Computed properties of MgBiSbSe4 (C2/m)

The starting structure is that of MnSb2Se4 (C2/m), with half of the Sb replaced by Bi and Mn replaced by Mg in one ordered arrangement.

How was it computed?
VASP relaxed the cell in PBE, with PBE PAW potentials (Mg, Se, Sb, Bi_d), a 450 eV cutoff, Gaussian smearing of 0.02 eV. That geometry also served for r2SCAN (VASP). A copy was also relaxed with the machine-learned potential MACE-MPA-0+D3(BJ).

Computing times, on virtual CPUs of a shared server
Method | k-points | One run
PBE (VASP) | 7×7×7 | 3.8 min on 8 CPUs
r2SCAN (VASP) | 7×7×7 | 8.2 min on 8 CPUs
MACE-MPA-0+D3(BJ) | n/a | under 1 s on 1 CPU
One run is the wall time to compute the 14-atom cell from scratch, at fixed geometry with those k-points, plus any analysis of its bands, orbitals and charges, which differs between methods.

Spin-orbit coupling is left out of the properties listed below, though the crystal holds Bi.

What does the calculation predict?
Property | PBE | MACE-MPA-0+D3(BJ) | r2SCAN
Band gap (eV) | 1.01 | n/a | 1.28
Formation energy (eV/atom) | −0.589 | −0.637 | n/a
Volume per atom (Å³) | 28.23 | 26.12 | n/a
Bulk modulus (GPa) | n/a | 35 | n/a

In PBE the gap is indirect; the valence edge is mainly Se p.

What is known of its stability?
At 0 K, MACE-MPA-0+D3(BJ) finds no imaginary vibration in a supercell of 56 atoms.

Where are the atoms?
{"space_group": "C2/m (No. 12)", "abc_angstrom": [13.474, 4.071, 15.903], "angles": [90, 115, 90], "sites": [["Mg", "2a", 0, 0, 0], ["Mg", "2d", 0, 0.5, 0.5], ["Se", "4i", 0.338, 0, 0.3292], ["Se", "4i", 0.1164, 0, 0.4575], ["Se", "4i", 0.6549, 0, 0.0507], ["Se", "4i", 0.0137, 0, 0.1779], ["Sb", "4i", 0.2722, 0, 0.6284], ["Bi", "4i", 0.3542, 0, 0.1262]]}